Tetragonal Rh5Zn4Si from first principles

The starting structure is a calculated one from the Alexandria database (agm006112486).

r2SCAN: meta-GGA DFT (our DFT code), gave the structure
HSE06: hybrid DFT (our DFT code), at the r2SCAN geometry
PBEsol: plane-wave DFT (our DFT code), relaxed for itself
SevenNet-0: machine-learned potential, relaxed for itself

Computing times, on virtual CPUs of a shared AMD EPYC server
Method | k-points | One run
r2SCAN (our DFT code) | 11×11×2 | 58 s on 1 CPU
r2SCAN (GPAW) | 11×11×2 | not given
PBEsol (our DFT code) | 11×11×2 | 35 s on 1 CPU
r2SCAN+SOC (our DFT code) | 11×11×2 | 46 s on 2 CPUs
HSE06 (our DFT code) | 10×10×2 | 40 s on 4 CPUs
SevenNet-0 | n/a | under 1 s on 1 CPU
One run is the wall time to compute the 10-atom cell from scratch, at fixed geometry with those k-points, plus any analysis of its bands, orbitals and charges, which differs between methods.

HSE06 tends to make a metal's bands too wide and its moments too large, so a GGA is often nearer to measurement. The density of states is a broadened average over interpolated bands, and can be 20% or more from the value at the Fermi level itself.

The crystal is tetragonal (P4/mmm). Its primitive cell in extended XYZ format, in Å:
10
Lattice="2.9532 0 0 0 2.9532 0 0 0 15.0378" pbc="T T T"
Si 1.477 1.477 7.519
Zn 1.477 1.477 1.51
Zn 1.477 1.477 13.528
Zn 1.477 1.477 4.483
Zn 1.477 1.477 10.555
Rh 0 0 0
Rh 0 0 3.027
Rh 0 0 12.011
Rh 0 0 6.147
Rh 0 0 8.891

Property | r2SCAN | HSE06 | PBEsol | SevenNet-0
Formation energy (eV/atom) | −0.567 | n/a | −0.531 | −0.542
Volume per atom (Å³) | 13.12 | n/a | 12.98 | 13.69
Bulk modulus (GPa) | n/a | n/a | 209 | 194
Density of states at E_F (states/eV per atom) | 0.35 | 0.24 | 0.42 | n/a
Shear modulus (GPa) | n/a | n/a | 86 | 56
Debye temperature from elasticity (K) | n/a | n/a | 411 | 335
Highest phonon at Γ (cm⁻¹) | n/a | n/a | 375 | 289

It has no band gap in r2SCAN, and the states at the Fermi level are mainly Rh d. It has none in HSE06 either.

At 0 K, PBEsol finds no imaginary vibration at the zone centre.